Relaxed structures: HfZr2CN2

The amount of S in HfZr2CN2 was varied, by putting it in place of one N atom (next to 3 Hf and 3 Zr) in cells of 24 and 12 atoms. In each cell the atoms and the lattice relaxed.

S substituting for N (next to 3 Hf and 3 Zr) in HfZr2CN2 (P3m1), 12.5% S, relaxed in r2SCAN (VASP):
{"group": "P3m1", "cell": {"a": 6.597, "c": 8.081}, "sites": [["C", "1c", "2/3", "1/3", 0.6685], ["C", "3d", 0.1662, 0.3323, 0.662], ["Hf", "1b", "1/3", "2/3", 0.4996], ["Hf", "3d", 0.3482, 0.1741, 0.5134], ["N", "1b", "1/3", "2/3", 0.9837], ["N", "3d", 0.3346, 0.1673, 0.0055], ["N", "3d", 0.5033, 0.0065, 0.338], ["S", "1a", 0, 0, 0.328], ["Zr", "1a", 0, 0, 0.8341], ["Zr", "1c", "2/3", "1/3", 0.1663], ["Zr", "3d", 0.0045, 0.5023, 0.8329], ["Zr", "3d", 0.182, 0.364, 0.1547]]}

S substituting for N (next to 3 Hf and 3 Zr) in HfZr2CN2 (P3m1), 12.5% S, relaxed in PBEsol (VASP):
{"group": "P3m1", "cell": {"a": 6.554, "c": 8.015}, "sites": [["C", "1c", "2/3", "1/3", 0.67], ["C", "3d", 0.1662, 0.3324, 0.6626], ["Hf", "1b", "1/3", "2/3", 0.4992], ["Hf", "3d", 0.3485, 0.1742, 0.5127], ["N", "1b", "1/3", "2/3", 0.9862], ["N", "3d", 0.3341, 0.167, 0.0052], ["N", "3d", 0.5023, 0.0046, 0.3365], ["S", "1a", 0, 0, 0.3286], ["Zr", "1a", 0, 0, 0.8343], ["Zr", "1c", "2/3", "1/3", 0.1668], ["Zr", "3d", 0.0039, 0.502, 0.8333], ["Zr", "3d", 0.1805, 0.361, 0.1546]]}

S substituting for N (next to 3 Hf and 3 Zr) in HfZr2CN2 (P3m1), 25% S, relaxed in r2SCAN (VASP):
12
Lattice="1.6513 -2.8602 0 -3.3027 0 0 0 0 -16.7315" pbc="T T T"
N 0 0 -16.442
Zr -1.651 -0.953 -15.114
C 0 -1.907 -13.745
Hf 0 0 -12.484
N -1.651 -0.953 -11.154
Zr 0 -1.907 -9.826
N 0 0 -8.583
Zr -1.651 -0.953 -7.182
C 0 -1.907 -5.812
Hf 0 0 -4.668
S -1.651 -0.953 -2.809
Zr 0 -1.907 -0.934

S substituting for N (next to 3 Hf and 3 Zr) in HfZr2CN2 (P3m1), 25% S, relaxed in PBEsol (VASP):
12
Lattice="1.6382 -2.8375 0 -3.2765 0 0 0 0 -16.6164" pbc="T T T"
N 0 0 -16.329
Zr -1.638 -0.946 -15.012
C 0 -1.892 -13.657
Hf 0 0 -12.391
N -1.638 -0.946 -11.077
Zr 0 -1.892 -9.761
N 0 0 -8.513
Zr -1.638 -0.946 -7.14
C 0 -1.892 -5.782
Hf 0 0 -4.625
S -1.638 -0.946 -2.786
Zr 0 -1.892 -0.934
